Orthorhombic Li2CdSiS2Te2 from first principles

This crystal was modelled from Cu2CdSiSe2Te2 (Fmm2) by replacing Cu by Li, then replacing Se by S.

We optimised the atoms and lattice with plane-wave r2SCAN in our DFT code, keeping the symmetry. We then ran the hybrid HSE06 (our DFT code) on the result. For comparison we relaxed it with PBEsol (our DFT code).

Computing times, on virtual CPUs of a shared AMD EPYC server
Method | k-points | One run
r2SCAN (our DFT code) | 5×5×5 | 61 s on 1 CPU
PBEsol (our DFT code) | 5×5×5 | 40 s on 1 CPU
r2SCAN+D3(BJ) (our DFT code) | 5×5×5 | 27 s on 1 CPU
TASK (GPAW) | 5×5×5 | not given
HISS (our DFT code) | 3×3×3 | 52 s on 1 CPU
HSE06 (our DFT code) | 3×3×3 | 43 s on 1 CPU
One run is the wall time to compute the 8-atom cell from scratch, at fixed geometry with those k-points, plus any analysis of its bands, orbitals and charges, which differs between methods.

Spin-orbit coupling is left out of the properties listed below, though the crystal holds Te. The formation energy's elemental references include the S8 molecule.

The crystal is orthorhombic (Fmm2). Its primitive cell in JSON:
{"lattice_angstrom": [[0.0, 4.2864, 5.805], [4.0561, 0.0, 5.805], [4.0561, 4.2864, 0.0]], "species": ["Si", "Li", "Li", "S", "S", "Cd", "Te", "Te"], "fractional": [[0.28, 0.28, 0.72], [0.4868, 0.4868, 0.0132], [0.9868, 0.9868, 0.5132], [0.6034, 0.1755, 0.3966], [0.1755, 0.6034, 0.8245], [0.772, 0.772, 0.228], [0.3683, 0.9178, 0.0822], [0.9178, 0.3683, 0.6317]]}

Property | r2SCAN | HSE06 | PBEsol
Band gap (eV) | 1.17 | 1.63 | 0.71
Formation energy (eV/atom) | −0.851 | n/a | −0.702
Volume per atom (Å³) | 25.23 | n/a | 24.51
Bulk modulus (GPa) | n/a | n/a | 34
Shear modulus (GPa) | n/a | n/a | 14

In r2SCAN the gap is direct; the valence edge is mainly Te p.

At 0 K, r2SCAN finds no imaginary vibration at the zone centre, though the machine-learned potential SevenNet-0+D3(BJ) finds a vibration that is very soft or unstable.